Hf3ZrRu4Co16 (P-43m)

Hf3ZrRu4Co16 was derived from ZrRuCo4 (F-43m) by replacing 75% of the Zr by Hf in an ordered pattern.

We optimised the atoms and lattice with plane-wave r2SCAN in VASP, keeping the symmetry. For comparison we relaxed it with PBEsol (VASP) and the machine-learned potential PET-OMat-S.

Computing times, on virtual CPUs of a shared Intel Xeon server
Method | k-points | One run
r2SCAN (VASP) | 5×5×5 | not given
PBEsol (VASP) | 5×5×5 | not given
PET-OMat-S | n/a | under 1 s on 1 CPU
PBEsol+DMFT (w2dynamics) | 6×6×6 | 14 min on 16 CPUs
One run is the wall time to compute the 24-atom cell from scratch, at fixed geometry with those k-points, plus any analysis of its bands, orbitals and charges, which differs between methods. DMFT's k-points and times are for primitive cells, which can have fewer atoms, and one run covers its bands and all the iterations of its loop.

r2SCAN tends to overstate a metal's moments. The density of states is a broadened average over interpolated bands, and can be 20% or more from the value at the Fermi level itself. The spins were started parallel, and another order may lie lower.

Cubic, P-43m (No. 215), with a = 6.742 Å
Co 12i (0.125, 0.374, 0.374), 4e (0.126, 0.126, 0.126)
Hf 3d (0, 0, 1/2)
Zr 1b (1/2, 1/2, 1/2)
Ru 4e (0.249, 0.249, 0.751)

At 0 K, PET-OMat-S finds no imaginary vibration at the zone centre.

Formation energy (eV/atom): r2SCAN gives −0.207, PBEsol gives −0.182, PET-OMat-S gives −0.184
Spin moment per atom (μB): r2SCAN gives 1.27, PBEsol gives 1.05
Volume per atom (Å³): r2SCAN gives 12.77, PBEsol gives 12.33, PET-OMat-S gives 12.88
Bulk modulus (GPa): PET-OMat-S gives 193
Density of states within 0.4 eV of E_F (states/eV per atom): r2SCAN gives 0.99, PBEsol gives 1.29

It has no band gap in r2SCAN, and the states at the Fermi level are mainly Co d. Dynamical mean-field theory (PBEsol+DMFT in w2dynamics; U = 7.3 eV and J = 0.88 eV on Co d; U = 4.7 eV and J = 0.62 eV on Ru d) describes the paramagnet at 600 K. Such results depend on U and J. The paramagnet is a Fermi liquid. It has a mass enhancement of 1.8 and no large unscreened d moment.